Relaxed structures: RuFe2ZnC

A uniaxial stress strained RuFe2ZnC along [001]. Positive strain is tensile. The atoms and the rest of the lattice relaxed, so that the only stress is the imposed one.

RuFe2ZnC (P4/mmm), spin-polarized, relaxed in WC (Quantum ESPRESSO):
{"group": "P4/mmm", "cell": {"a": 3.764, "c": 3.978}, "sites": [["C", "1b", 0, 0, 0.5], ["Fe", "2e", 0, 0.5, 0.5], ["Ru", "1a", 0, 0, 0], ["Zn", "1c", 0.5, 0.5, 0]]}

RuFe2ZnC (P4/mmm), spin-polarized, relaxed in mBEEF (VASP):
{"group": "P4/mmm", "cell": {"a": 3.807, "c": 3.97}, "sites": [["C", "1b", 0, 0, 0.5], ["Fe", "2e", 0, 0.5, 0.5], ["Ru", "1a", 0, 0, 0], ["Zn", "1c", 0.5, 0.5, 0]]}

RuFe2ZnC (P4/mmm), +1.2% uniaxial strain along [001], spin-polarized, relaxed in PBEsol (VASP):
{"group": "P4/mmm", "cell": {"a": 3.756, "c": 4.014}, "sites": [["C", "1b", 0, 0, 0.5], ["Fe", "2e", 0, 0.5, 0.5], ["Ru", "1a", 0, 0, 0], ["Zn", "1c", 0.5, 0.5, 0]]}

RuFe2ZnC (P4/mmm), +1.2% uniaxial strain along [001], spin-polarized, relaxed in WC (Quantum ESPRESSO):
{"group": "P4/mmm", "cell": {"a": 3.755, "c": 4.026}, "sites": [["C", "1b", 0, 0, 0.5], ["Fe", "2e", 0, 0.5, 0.5], ["Ru", "1a", 0, 0, 0], ["Zn", "1c", 0.5, 0.5, 0]]}

RuFe2ZnC (P4/mmm), +1.2% uniaxial strain along [001], spin-polarized, relaxed in mBEEF (VASP):
{"group": "P4/mmm", "cell": {"a": 3.799, "c": 4.017}, "sites": [["C", "1b", 0, 0, 0.5], ["Fe", "2e", 0, 0.5, 0.5], ["Ru", "1a", 0, 0, 0], ["Zn", "1c", 0.5, 0.5, 0]]}

RuFe2ZnC (P4/mmm), +2.4% uniaxial strain along [001], spin-polarized, relaxed in PBEsol (VASP):
{"group": "P4/mmm", "cell": {"a": 3.747, "c": 4.062}, "sites": [["C", "1b", 0, 0, 0.5], ["Fe", "2e", 0, 0.5, 0.5], ["Ru", "1a", 0, 0, 0], ["Zn", "1c", 0.5, 0.5, 0]]}

RuFe2ZnC (P4/mmm), +2.4% uniaxial strain along [001], spin-polarized, relaxed in WC (Quantum ESPRESSO):
{"group": "P4/mmm", "cell": {"a": 3.746, "c": 4.073}, "sites": [["C", "1b", 0, 0, 0.5], ["Fe", "2e", 0, 0.5, 0.5], ["Ru", "1a", 0, 0, 0], ["Zn", "1c", 0.5, 0.5, 0]]}

RuFe2ZnC (P4/mmm), +2.4% uniaxial strain along [001], spin-polarized, relaxed in mBEEF (VASP):
{"group": "P4/mmm", "cell": {"a": 3.792, "c": 4.065}, "sites": [["C", "1b", 0, 0, 0.5], ["Fe", "2e", 0, 0.5, 0.5], ["Ru", "1a", 0, 0, 0], ["Zn", "1c", 0.5, 0.5, 0]]}

RuFe2ZnC (P4/mmm), +3.6% uniaxial strain along [001], spin-polarized, relaxed in PBEsol (VASP):
{"group": "P4/mmm", "cell": {"a": 3.739, "c": 4.11}, "sites": [["C", "1b", 0, 0, 0.5], ["Fe", "2e", 0, 0.5, 0.5], ["Ru", "1a", 0, 0, 0], ["Zn", "1c", 0.5, 0.5, 0]]}

RuFe2ZnC (P4/mmm), +3.6% uniaxial strain along [001], spin-polarized, relaxed in WC (Quantum ESPRESSO):
{"group": "P4/mmm", "cell": {"a": 3.738, "c": 4.121}, "sites": [["C", "1b", 0, 0, 0.5], ["Fe", "2e", 0, 0.5, 0.5], ["Ru", "1a", 0, 0, 0], ["Zn", "1c", 0.5, 0.5, 0]]}

RuFe2ZnC (P4/mmm), +3.6% uniaxial strain along [001], spin-polarized, relaxed in mBEEF (VASP):
{"group": "P4/mmm", "cell": {"a": 3.777, "c": 4.113}, "sites": [["C", "1b", 0, 0, 0.5], ["Fe", "2e", 0, 0.5, 0.5], ["Ru", "1a", 0, 0, 0], ["Zn", "1c", 0.5, 0.5, 0]]}

RuFe2ZnC (P4/mmm), +3.6% uniaxial strain along [001], other dimensions held, spin-polarized, relaxed in PBEsol (VASP):
{"group": "P4/mmm", "cell": {"a": 3.765, "c": 4.11}, "sites": [["C", "1b", 0, 0, 0.5], ["Fe", "2e", 0, 0.5, 0.5], ["Ru", "1a", 0, 0, 0], ["Zn", "1c", 0.5, 0.5, 0]]}

RuFe2ZnC (P4/mmm), +3.6% uniaxial strain along [001], other dimensions held, spin-polarized, relaxed in WC (Quantum ESPRESSO):
{"group": "P4/mmm", "cell": {"a": 3.764, "c": 4.121}, "sites": [["C", "1b", 0, 0, 0.5], ["Fe", "2e", 0, 0.5, 0.5], ["Ru", "1a", 0, 0, 0], ["Zn", "1c", 0.5, 0.5, 0]]}

RuFe2ZnC (P4/mmm), +3.6% uniaxial strain along [001], other dimensions held, spin-polarized, relaxed in mBEEF (VASP):
{"group": "P4/mmm", "cell": {"a": 3.807, "c": 4.113}, "sites": [["C", "1b", 0, 0, 0.5], ["Fe", "2e", 0, 0.5, 0.5], ["Ru", "1a", 0, 0, 0], ["Zn", "1c", 0.5, 0.5, 0]]}
